Tetragonal ScNbGe4 from first principles

The starting structure is that of TiSb2 (I4/mcm), with Sb replaced by Ge and Ti replaced by equal parts of Sc and Nb in one ordered arrangement.

GPAW relaxed the cell in PBEsol, with GPAW's PBE PAW data sets, plane waves to 550 eV, Gaussian smearing of 0.1 eV. A copy was also relaxed with the machine-learned potential PET-OMat-S.

Computing times, on virtual CPUs of a shared server
Method | k-points | One run
PBEsol (GPAW) | 9×9×9 | 2.1 min on 2 CPUs
revTPSS (VASP) | 9×9×9 | not given
PET-OMat-S | n/a | under 1 s on 1 CPU
One run is the wall time to compute the 6-atom cell from scratch, at fixed geometry with those k-points, plus any analysis of its bands, orbitals and charges, which differs between methods.

The density of states is a broadened average over interpolated bands, and can be 20% or more from the value at the Fermi level itself.

The crystal is tetragonal (I422). Its primitive cell in POSCAR format:
ScNbGe4
1.0
-2.716 2.716 3.7609
2.716 -2.716 3.7609
2.716 2.716 -3.7609
Sc Ge Nb
1 4 1
Direct
0 0 0
0.4396 0.5604 0.5
0.5604 0.0604 0.1207
0.0604 0.9396 0.5
0.9396 0.4396 0.8793
0.5 0.5 0

Method | Formation energy (eV/atom) | Volume per atom (Å³) | Bulk modulus (GPa) | Density of states at E_F (states/eV per atom)
PBEsol | −0.238 | 18.49 | n/a | 0.39
PET-OMat-S | −0.162 | 19.28 | 79 | n/a

It has no band gap in PBEsol, and the states at the Fermi level are mainly Nb d and Ge p.

At 0 K, PET-OMat-S finds no imaginary vibration in a supercell of 48 atoms.